Relaxed structures: SiC

The amount of B in SiC was varied, by putting it in place of one C atom (site 1 of 7) in cells of 42 and 14 atoms. In each cell the atoms and the lattice relaxed.

B substituting for C (site 1 of 7) in SiC (R3m), 4.76% B, relaxed in PBE (VASP):
42
Lattice="0.0002 5.3743 -0.0002 -4.654 2.687 -0.0003 -1.5504 0.8951 17.8145" pbc="T T T"
Si 0 0.001 -0.002
Si -1.551 2.687 -0.001
Si -3.103 5.374 -0.002
C -3.103 3.583 0.628
C -4.653 6.271 0.628
C -1.552 6.269 0.628
Si -3.103 3.583 2.526
Si -4.653 6.27 2.526
Si -1.551 6.269 2.526
C -3.1 1.792 3.153
C -4.656 4.479 3.152
C -1.551 4.475 3.153
Si -3.098 1.794 5.058
Si -4.658 4.481 5.057
Si -1.551 4.473 5.058
C -3.114 3.589 5.689
C -4.642 6.276 5.688
C -1.551 6.256 5.689
Si -3.129 3.598 7.593
Si -1.551 6.239 7.593
Si -4.627 6.285 7.593
C -4.653 2.687 8.276
B -1.551 2.687 8.297
C -3.102 5.374 8.276
Si -4.654 2.687 10.199
Si -1.551 2.687 10.243
Si -3.102 5.374 10.199
C -4.639 4.47 10.853
C -1.551 4.495 10.853
C -3.116 7.157 10.853
Si -4.646 4.474 12.753
Si -1.551 4.486 12.754
Si -3.109 7.161 12.753
C -4.653 2.687 13.394
C -1.551 2.687 13.379
C -3.102 5.374 13.394
Si -4.653 2.687 15.288
Si -1.55 2.687 15.281
Si -3.102 5.374 15.288
C -1.551 0.896 15.915
C -3.101 3.582 15.916
C -4.654 6.269 15.915

B substituting for C (site 1 of 7) in SiC (R3m), 14.3% B, relaxed in PBE (VASP):
14
Lattice="-1.5515 2.6872 0 1.5515 2.6872 0 -1.5515 -0.8957 -18.1303" pbc="T T T"
C -1.551 2.687 -17.508
Si -1.551 2.687 -15.618
C -1.551 0.896 -14.982
Si -1.551 0.896 -13.085
C -1.551 2.687 -12.446
Si -1.551 2.687 -10.557
B 0 1.791 -9.63
Si 0 1.791 -7.616
C 0 3.583 -6.97
Si 0 3.583 -5.073
C 0 1.791 -4.432
Si 0 1.791 -2.541
C -1.551 2.687 -1.905
Si -1.551 2.687 -0.014
